Relaxed structures: YIrSi

Films of YIrSi with (010) faces were cut to different thicknesses. Each has the bulk's composition, and bare surfaces. The in-plane lattice was held at the bulk's, and all atoms relaxed.

The (010) surface of YIrSi (Pnma), 4.2 Å film, relaxed in r2SCAN:
12
Lattice="7.4372 0 0 0 6.8501 0 0 0 15.0971" pbc="T T F"
Y 4.754 3.268 6.304
Y 6.402 6.693 6.304
Si 1.206 2.352 6.499
Si 2.513 5.777 6.499
Ir 3.075 1.155 7.141
Ir 0.644 4.58 7.141
Ir 6.794 2.27 7.956
Ir 4.362 5.695 7.956
Si 4.925 1.073 8.598
Si 6.231 4.498 8.598
Y 1.035 0.157 8.793
Y 2.684 3.582 8.793

The (010) surface of YIrSi (Pnma), 4.2 Å film, relaxed in PBEsol:
12
Lattice="7.3667 0 0 0 6.8013 0 0 0 15.0971" pbc="T T F"
Si 1.168 2.311 6.441
Y 4.788 3.27 6.351
Si 2.515 5.712 6.441
Y 6.262 6.671 6.351
Ir 3.076 1.151 7.082
Ir 0.607 4.552 7.082
Ir 6.76 2.249 8.015
Ir 4.29 5.65 8.015
Y 1.104 0.13 8.746
Si 4.851 1.089 8.656
Y 2.579 3.531 8.746
Si 6.199 4.49 8.656

The (010) surface of YIrSi (Pnma), 6.3 Å film, relaxed in r2SCAN:
18
Lattice="7.4372 0 0 0 6.8501 0 0 0 17.1942" pbc="T T F"
Si 1.068 2.161 6.331
Si 2.651 5.586 6.331
Y 6.129 0.006 6.581
Ir 3.132 1.021 6.625
Y 5.027 3.431 6.581
Ir 0.587 4.446 6.625
Y 1.423 0.081 8.597
Si 4.444 1.307 8.597
Ir 6.843 2.21 8.597
Y 2.296 3.506 8.597
Si 6.712 4.732 8.597
Ir 4.313 5.635 8.597
Y 6.129 0.006 10.613
Ir 3.132 1.021 10.569
Y 5.027 3.431 10.613
Ir 0.587 4.446 10.569
Si 1.068 2.161 10.864
Si 2.651 5.586 10.864

The (010) surface of YIrSi (Pnma), 6.3 Å film, relaxed in PBEsol:
18
Lattice="7.3667 0 0 0 6.8013 0 0 0 17.1942" pbc="T T F"
Si 0.865 2.146 6.413
Si 2.818 5.547 6.413
Y 5.017 3.327 6.527
Y 6.033 6.727 6.527
Ir 3.047 1.11 6.64
Ir 0.636 4.51 6.64
Y 1.404 0.057 8.597
Si 4.408 1.282 8.597
Ir 6.741 2.2 8.597
Y 2.279 3.458 8.597
Si 6.642 4.683 8.597
Ir 4.309 5.6 8.597
Ir 3.047 1.11 10.555
Ir 0.636 4.51 10.555
Y 5.017 3.327 10.668
Y 6.033 6.727 10.668
Si 0.865 2.146 10.781
Si 2.818 5.547 10.781

The (010) surface of YIrSi (Pnma), 8.4 Å film, relaxed in r2SCAN:
24
Lattice="7.4372 0 0 0 6.8501 0 0 0 19.2914" pbc="T T F"
Si 1.074 2.097 6.416
Si 2.645 5.522 6.416
Y 4.963 3.338 6.563
Y 6.193 6.763 6.563
Ir 3.082 0.955 6.695
Ir 0.637 4.38 6.695
Ir 6.873 2.121 8.314
Ir 4.283 5.546 8.314
Si 4.384 1.24 8.612
Si 6.772 4.665 8.612
Y 1.426 0.028 8.769
Y 2.293 3.453 8.769
Y 5.144 3.397 10.522
Y 6.011 6.822 10.522
Si 0.665 2.185 10.679
Si 3.054 5.61 10.679
Ir 3.155 1.304 10.977
Ir 0.564 4.729 10.977
Ir 6.8 2.47 12.597
Ir 4.355 5.895 12.597
Y 1.244 0.087 12.729
Y 2.474 3.512 12.729
Si 4.792 1.328 12.875
Si 6.363 4.753 12.875

The (010) surface of YIrSi (Pnma), 8.4 Å film, relaxed in PBEsol:
24
Lattice="7.3667 0 0 0 6.8013 0 0 0 19.2914" pbc="T T F"
Si 1.053 2.071 6.422
Si 2.631 5.472 6.422
Y 4.923 3.313 6.575
Y 6.127 6.714 6.575
Ir 3.078 0.951 6.705
Ir 0.605 4.352 6.705
Ir 6.804 2.115 8.344
Ir 4.246 5.515 8.344
Si 4.353 1.242 8.64
Si 6.697 4.643 8.64
Y 1.407 0.026 8.75
Y 2.276 3.426 8.75
Y 5.091 3.375 10.542
Y 5.96 6.776 10.542
Si 0.669 2.159 10.652
Si 3.014 5.559 10.652
Ir 3.12 1.286 10.948
Ir 0.563 4.687 10.948
Ir 6.762 2.449 12.587
Ir 4.288 5.85 12.587
Y 1.239 0.088 12.717
Y 2.444 3.488 12.717
Si 4.736 1.33 12.869
Si 6.314 4.73 12.869
